Monoclinic YLuTi2O7 from first principles

YLuTi2O7 was built from Lu2Ge2O7 (C2/m) by replacing 50% of the Lu by Y in an ordered pattern, then replacing Ge by Ti.

VASP relaxed the cell in r2SCAN, with PBE PAW potentials (O, Ti_sv, Y_sv, Lu), a 520 eV cutoff, Gaussian smearing of 0.02 eV. That geometry also served for the hybrid HSE06 (VASP). A copy was also relaxed with PBEsol (GPAW).

Computing times, on virtual CPUs of a shared Intel Xeon server
Method | k-points | One run
r2SCAN (VASP) | 5×5×5 | not given
r2SCAN (GPAW) | 5×5×5 | 9.7 min on 8 CPUs
PBEsol (GPAW) | 5×5×5 | 3.7 min on 4 CPUs
mBJ (VASP) | 5×5×5 | not given
LMBJ (VASP) | 5×5×5 | not given
LC-ωPBE (VASP) | 3×3×3 | not given
HSE06 (VASP) | 3×3×3 | not given
HSE06+BSE (VASP) | 4×4×5 | not given
One run is the wall time to compute the 11-atom cell from scratch, at fixed geometry with those k-points, plus any analysis of its bands, orbitals and charges, which differs between methods. The time of a method with +BSE in its name includes its semilocal bands and screening, but not the run whose gap it borrows.

Band gap (eV): r2SCAN gives 4.26, HSE06 gives 5.57, PBEsol gives 3.76
Formation energy (eV/atom): r2SCAN gives −3.646, PBEsol gives −3.373
Volume per atom (Å³): r2SCAN gives 14.52, PBEsol gives 14.31

In r2SCAN the gap is indirect; the valence edge is mainly O p; the conduction edge is mainly Ti d. LC-ωPBE typically makes a semiconductor's gap 4.5 eV too wide. The hybrid LC-ωPBE in the program VASP disagrees on the band gap, giving 11.09 eV.

At 0 K, the machine-learned potential MACE-MPA-0 finds no imaginary vibration in a supercell of 22 atoms.

data_YLuTi2O7
_symmetry_space_group_name_H-M 'C2'
_symmetry_Int_Tables_number 5
_cell_length_a 6.681
_cell_length_b 9.317
_cell_length_c 5.229
_cell_angle_alpha 90
_cell_angle_beta 100.96
_cell_angle_gamma 90
loop_
_atom_site_label
_atom_site_fract_x
_atom_site_fract_y
_atom_site_fract_z
O1 0 0.0063 0.5
O2 0.0743 0.5001 0.2766
O3 0.2365 0.1634 0.205
O4 0.2277 0.8349 0.2083
Ti1 0.2475 0 0.4008
Y1 0 0.3092 0
Lu1 0 0.6876 0

Y has 6 O at 2.20 to 2.30 Å; Lu has 6 O at 2.18 to 2.26 Å; Ti has 5 O at 1.83 to 2.39 Å.